Computed properties of K2MgSiO4 (F-43m)

K2MgSiO4 was derived from K2MgSnO4 (F-43m; itself made from RbAlO2 by substitution) by replacing Sn by Si.

How was it computed?
PBE: plane-wave DFT (VASP), gave the structure
HSE06@PBE: hybrid DFT (GPAW), at the PBE geometry
MACE-MPA-0: machine-learned potential, relaxed for itself

Computing times, on virtual CPUs of a shared server
Method | k-points | One run
PBE (VASP) | 5×5×5 | not given
HSE06@PBE (GPAW) | 3×3×3 | 1.7 min on 2 CPUs
MACE-MPA-0 | n/a | under 1 s on 1 CPU
One run is the wall time to compute the 8-atom cell from scratch, at fixed geometry with those k-points, plus any analysis of its bands, orbitals and charges, which differs between methods.

A machine-learned potential finds that this structure, once disturbed, distorts and gains at least 81 meV per atom.

Where are the atoms?
The crystal is cubic (F-43m). Its primitive cell in extended XYZ format, in Å:
8
Lattice="0 4.081 4.081 4.081 0 4.081 4.081 4.081 0" pbc="T T T"
O 7.066 7.066 7.066
O 7.066 5.177 5.177
O 5.177 7.066 5.177
O 5.177 5.177 7.066
Mg 0 0 0
K 2.04 2.04 2.04
K 4.081 4.081 4.081
Si 6.121 6.121 6.121

What does the calculation predict?
Band gap (eV): PBE gives 2.82, HSE06@PBE gives 4.41
Formation energy (eV/atom): PBE gives −2.374, MACE-MPA-0 gives −2.501
Volume per atom (Å³): PBE gives 16.99, MACE-MPA-0 gives 17.20
Harmonic-mean electron mass (m_e): PBE gives 0.459

In PBE the gap is nearly direct; the valence edge is mainly O p.

What is known of its stability?
At 0 K, MACE-MPA-0 finds it unstable, with imaginary vibration at the zone centre (down to 162i cm⁻¹).